Crystal record: TaV2Ni6Zn3 (Cmmm)

This crystal was derived from VNi2Zn (P4/mmm) by replacing 33.3% of the V by Ta in an ordered pattern.

Structure relaxed by r2SCAN in our DFT code. Relaxed separately: the hybrid HSE06 (our DFT code) and the machine-learned potential PET-OMat-S.

Computing times, on virtual CPUs of a shared AMD EPYC server
Method | k-points | One run
r2SCAN (our DFT code) | 8×8×4 | 92 s on 1 CPU
r2SCAN (our DFT code, second run) | 8×8×4 | 67 s on 1 CPU
MS-PBEl (VASP) | 8×8×4 | not given
HSE06 (our DFT code) | 8×8×4 | 69 s on 8 CPUs
PET-OMat-S | n/a | under 1 s on 1 CPU
PBEsol+DMFT (w2dynamics) | 10×10×6 | not given
One run is the wall time to compute the 12-atom cell from scratch, at fixed geometry with those k-points, plus any analysis of its bands, orbitals and charges, which differs between methods. DMFT's k-points and times are for primitive cells, which can have fewer atoms, and one run covers its bands and all the iterations of its loop.

The properties listed below are for a state with no moment on Ni. HSE06 tends to make a metal's bands too wide and its moments too large, so a GGA is often nearer to measurement. The density of states is a broadened average over interpolated bands, and can be 20% or more from the value at the Fermi level itself.

data_TaV2Ni6Zn3
_symmetry_space_group_name_H-M 'Cmmm'
_symmetry_Int_Tables_number 65
_cell_length_a 3.694
_cell_length_b 11.133
_cell_length_c 7.001
_cell_angle_alpha 90
_cell_angle_beta 90
_cell_angle_gamma 90
loop_
_atom_site_label
_atom_site_fract_x
_atom_site_fract_y
_atom_site_fract_z
Ta1 0 0 0
V1 0 0.3235 0
Ni1 0 0.5 0.2571
Ni2 0 0.1683 0.2584
Zn1 0 0 0.5
Zn2 0 0.3343 0.5

At 0 K, PBEsol in our DFT code finds no imaginary vibration at the zone centre. Its r2SCAN energy of mixing from VNi2Zn and TaNi2Zn in the P4/mmm structure is −9 meV/atom.

Property | Method and value
Formation energy (eV/atom) | r2SCAN gives −0.231, HSE06 gives −0.198, PET-OMat-S gives −0.237
Volume per atom (Å³) | r2SCAN gives 12.00, HSE06 gives 12.07, PET-OMat-S gives 12.39
Bulk modulus (GPa) | r2SCAN gives 193, HSE06 gives 184, PET-OMat-S gives 175
Density of states within 0.4 eV of E_F (states/eV per atom) | r2SCAN gives 0.62, HSE06 gives 0.41
Shear modulus (GPa) | r2SCAN gives 87, HSE06 gives 89, PET-OMat-S gives 73

It has no band gap in r2SCAN, and the states at the Fermi level are mainly Ni d and V d. It has none in HSE06 either. Dynamical mean-field theory (PBEsol+DMFT in w2dynamics; U = 8.5 eV and J = 0.93 eV on Ni d; U = 4.9 eV and J = 0.64 eV on V d) describes the paramagnet at 600 K. Such results depend on U and J. The paramagnet is a Fermi liquid. It has a mass enhancement of 1.4 and no large unscreened d moment.